Relaxed structures: CdPd5Zn2

The Cd and Zn atoms of CdPd5Zn2 were arranged in different patterns on the sites that they share. All patterns used one cell of 16 atoms with 6 of these sites, and the atoms and the lattice relaxed.

CdPd5Zn2 (I4/mmm), relaxed in r2SCAN (VASP):
{"group": "I4/mmm", "cell": {"a": 6.293, "c": 6.107}, "sites": [["Cd", "2a", 0, 0, 0], ["Pd", "2b", 0, 0, 0.5], ["Pd", "8f", 0.25, 0.25, 0.25], ["Zn", "4c", 0, 0.5, 0]]}

CdPd5Zn2 (I4/mmm), relaxed in PBEsol (VASP):
{"group": "I4/mmm", "cell": {"a": 6.246, "c": 6.051}, "sites": [["Cd", "2a", 0, 0, 0], ["Pd", "2b", 0, 0, 0.5], ["Pd", "8f", 0.25, 0.25, 0.25], ["Zn", "4c", 0, 0.5, 0]]}

CdPd5Zn2 (P4/mmm), relaxed in PBEsol (VASP):
{"group": "P4/mmm", "cell": {"a": 5.847, "c": 6.884}, "sites": [["Cd", "2f", 0, 0.5, 0], ["Pd", "1b", 0, 0, 0.5], ["Pd", "1c", 0.5, 0.5, 0], ["Pd", "8r", 0.2518, 0.2518, 0.2642], ["Zn", "1a", 0, 0, 0], ["Zn", "1d", 0.5, 0.5, 0.5], ["Zn", "2e", 0, 0.5, 0.5]]}

CdPd5Zn2 (P42/mmc), relaxed in PBEsol (VASP):
{"group": "P4_2/mmc", "cell": {"a": 6.252, "c": 6.018}, "sites": [["Cd", "2a", 0, 0, 0], ["Pd", "2d", 0, 0.5, 0.5], ["Pd", "8n", 0.2631, 0.2631, 0.25], ["Zn", "2b", 0.5, 0.5, 0], ["Zn", "2c", 0, 0.5, 0]]}
